Crystal record: Ga7As6Sb (I-4m2)

The starting structure is that of GaAs (F-43m), with 1/7 of the As replaced by Sb in one ordered arrangement.

Structure relaxed by PBEsol in the program VASP. Relaxed separately: the machine-learned potential PET-OMat-S.

Computing times, on virtual CPUs of a shared server
Method | k-points | One run
PBEsol (VASP) | 6×6×6 | 2.7 min on 6 CPUs
PET-OMat-S | n/a | under 1 s on 1 CPU
One run is the wall time to compute the 14-atom cell from scratch, at fixed geometry with those k-points, plus any analysis of its bands, orbitals and charges, which differs between methods.

{"space_group": "I-4m2 (No. 119)", "abc_angstrom": [4.056, 4.056, 39.959], "angles": [90, 90, 90], "sites": [["Ga", "4e", 0, 0, 0.1398], ["Ga", "4e", 0, 0, 0.2903], ["Ga", "4e", 0, 0, 0.4301], ["Ga", "2a", 0, 0, 0], ["As", "4f", 0.5, 0, 0.1748], ["As", "4f", 0, 0.5, 0.1048], ["As", "4f", 0.5, 0, 0.0349], ["Sb", "2c", 0, 0.5, 0.25]]}

Property | Method and value
Band gap (eV) | PBEsol gives 0.16
Formation energy (eV/atom) | PBEsol gives −0.270, PET-OMat-S gives −0.292
Volume per atom (Å³) | PBEsol gives 23.48, PET-OMat-S gives 24.68
Bulk modulus (GPa) | PET-OMat-S gives 57

The PBEsol gap is so narrow that the bands may be crossed or inverted.

The measured band gap is 1.09 eV at 300 K (quoted by Ahmad et al., 2017; on samples of about this composition whose sites are disordered; on nanostructures), while PBEsol gives 0.16 eV.

At 0 K, PET-OMat-S finds no imaginary vibration in a supercell of 56 atoms.